Relaxed structures: La2Ag4InGa3

One point defect at a time was put into La2Ag4InGa3: Ga vacancy (4-fold site); La vacancy. The perfect cell has 30 atoms. Its lattice was held, and the atoms relaxed.

La2Ag4InGa3 (P-4m2), relaxed in r2SCAN:
{"group": "P-4m2", "cell": {"a": 4.476, "c": 10.955}, "sites": [["Ag", "1a", 0, 0, 0], ["Ag", "1b", 0.5, 0.5, 0], ["Ag", "2g", 0, 0.5, 0.3579], ["Ga", "1d", 0, 0, 0.5], ["Ga", "2g", 0, 0.5, 0.1271], ["In", "1c", 0.5, 0.5, 0.5], ["La", "2g", 0, 0.5, 0.7598]]}

La2Ag4InGa3 (P-4m2), relaxed in PBEsol:
{"group": "P-4m2", "cell": {"a": 4.426, "c": 10.864}, "sites": [["Ag", "1a", 0, 0, 0], ["Ag", "1b", 0.5, 0.5, 0], ["Ag", "2g", 0, 0.5, 0.3573], ["Ga", "1d", 0, 0, 0.5], ["Ga", "2g", 0, 0.5, 0.1272], ["In", "1c", 0.5, 0.5, 0.5], ["La", "2g", 0, 0.5, 0.7596]]}

La2Ag4InGa3 (P-4m2), relaxed in r2SCAN+D3(BJ)-ATM:
{"group": "P-4m2", "cell": {"a": 4.459, "c": 10.901}, "sites": [["Ag", "1a", 0, 0, 0], ["Ag", "1b", 0.5, 0.5, 0], ["Ag", "2g", 0, 0.5, 0.3579], ["Ga", "1d", 0, 0, 0.5], ["Ga", "2g", 0, 0.5, 0.1271], ["In", "1c", 0.5, 0.5, 0.5], ["La", "2g", 0, 0.5, 0.7595]]}

A neutral Ga vacancy (4-fold site) in La2Ag4InGa3 (P-4m2), 30-atom cell, relaxed in r2SCAN:
{"group": "C222", "cell": {"a": 6.33, "b": 18.99, "c": 10.955}, "sites": [["Ag", "2a", 0, 0, 0], ["Ag", "2b", 0, 0.5, 0], ["Ag", "4g", 0, 0.163, 0], ["Ag", "4g", 0, 0.3383, 0], ["Ag", "4k", 0.25, 0.25, 0.3499], ["Ag", "8l", 0.2463, 0.4137, 0.6374], ["Ga", "4h", 0, 0.3278, 0.5], ["Ga", "4k", 0.25, 0.25, 0.1188], ["Ga", "8l", 0.2474, 0.0811, 0.8681], ["In", "2c", 0, 0.5, 0.5], ["In", "4h", 0, 0.1697, 0.5], ["La", "4k", 0.25, 0.25, 0.7666], ["La", "8l", 0.2484, 0.4169, 0.2418]]}

A neutral Ga vacancy (4-fold site) in La2Ag4InGa3 (P-4m2), 30-atom cell, relaxed in PBEsol:
{"group": "C222", "cell": {"a": 6.26, "b": 18.779, "c": 10.864}, "sites": [["Ag", "2a", 0, 0, 0], ["Ag", "2b", 0, 0.5, 0], ["Ag", "4g", 0, 0.1634, 0], ["Ag", "4g", 0, 0.3378, 0], ["Ag", "4k", 0.25, 0.25, 0.3505], ["Ag", "8l", 0.2478, 0.4144, 0.6387], ["Ga", "4h", 0, 0.3288, 0.5], ["Ga", "4k", 0.25, 0.25, 0.1198], ["Ga", "8l", 0.2476, 0.0812, 0.8688], ["In", "2c", 0, 0.5, 0.5], ["In", "4h", 0, 0.169, 0.5], ["La", "4k", 0.25, 0.25, 0.7658], ["La", "8l", 0.2479, 0.4168, 0.2415]]}

A neutral La vacancy in La2Ag4InGa3 (P-4m2), 30-atom cell, relaxed in r2SCAN:
29
Lattice="4.476 4.476 0 -4.476 8.952 0 0 0 10.9552" pbc="T T T"
Ag -0.046 4.435 0.001
Ag -2.238 6.714 0
Ag 2.281 6.761 0.003
Ag -4.43 8.993 0.001
Ag 0 8.952 0.005
Ag -2.281 11.143 0.003
Ga 2.238 4.476 1.295
Ga -2.21 8.921 1.421
Ga 2.21 8.983 1.421
La -0.014 6.733 2.641
La 0.014 11.171 2.641
Ag 2.238 4.476 3.812
Ag -2.202 4.47 3.951
Ag -2.274 8.958 3.951
In 2.241 2.283 5.437
In 2.235 6.669 5.437
Ga 0.035 4.514 5.498
In -2.238 6.714 5.51
Ga 0 8.952 5.499
Ga -0.035 13.39 5.498
Ag 0 2.238 6.989
Ag 0.012 6.735 7.081
Ag -0.012 11.169 7.081
La 2.238 4.476 8.309
La -2.232 8.947 8.304
La 2.232 8.957 8.304
Ga 0 2.238 9.516
Ga -0.003 6.716 9.608
Ga 0.003 11.188 9.608

A neutral La vacancy in La2Ag4InGa3 (P-4m2), 30-atom cell, relaxed in PBEsol:
29
Lattice="4.4261 4.4261 0 -4.4261 8.8523 0 0 0 10.8638" pbc="T T T"
Ag 2.176 2.178 0
Ag -2.213 6.639 -0.001
Ag 2.25 6.674 0
Ag 0 8.852 0.003
Ga 2.213 4.426 1.313
Ga -2.194 8.83 1.405
Ga 2.194 8.875 1.405
La -0.015 6.661 2.617
La 0.015 11.044 2.617
Ag 2.213 4.426 3.804
Ag -2.182 4.426 3.904
Ag -2.244 8.852 3.904
In 2.216 2.243 5.398
In 2.211 6.61 5.398
Ga 0 8.852 5.444
Ga 0.024 4.458 5.454
In -2.213 6.639 5.462
Ga -0.024 13.246 5.454
Ag 0 2.213 6.945
Ag 0.009 6.664 7.024
Ag -0.009 11.04 7.024
La 2.213 4.426 8.221
La -2.208 8.846 8.237
La 2.208 8.858 8.237
Ga 0 2.213 9.44
Ga 0.001 6.639 9.522
Ga -0.001 11.066 9.522
Ag 0.034 0.036 10.862
Ag -0.034 4.391 10.862

A neutral La vacancy in La2Ag4InGa3 (P-4m2), 30-atom cell, relaxed in r2SCAN+D3(BJ)-ATM:
29
Lattice="4.4592 4.4592 0 -4.4592 8.9184 0 0 0 10.9014" pbc="T T T"
Ag -0.048 4.419 0.005
Ag -2.23 6.689 -0.001
Ag 2.272 6.738 0.006
Ag 0 8.918 0.004
Ag -4.411 8.959 0.005
Ag -2.272 11.098 0.006
Ga 2.23 4.459 1.283
Ga -2.201 8.886 1.418
Ga 2.201 8.951 1.418
La -0.014 6.709 2.632
La 0.014 11.127 2.632
Ag 2.23 4.459 3.784
Ag -2.186 4.448 3.933
Ag -2.273 8.929 3.933
In 2.228 2.28 5.41
In 2.231 6.638 5.41
Ga 4.42 4.426 5.47
Ga 0.039 4.492 5.47
In -2.23 6.689 5.481
Ga 0 8.918 5.468
Ag 0 2.23 6.961
Ag 0.013 6.708 7.043
Ag -0.013 11.128 7.043
La 2.23 4.459 8.269
La -2.222 8.913 8.258
La 2.222 8.924 8.258
Ga 0 2.23 9.473
Ga -0.003 6.691 9.559
Ga 0.003 11.146 9.559
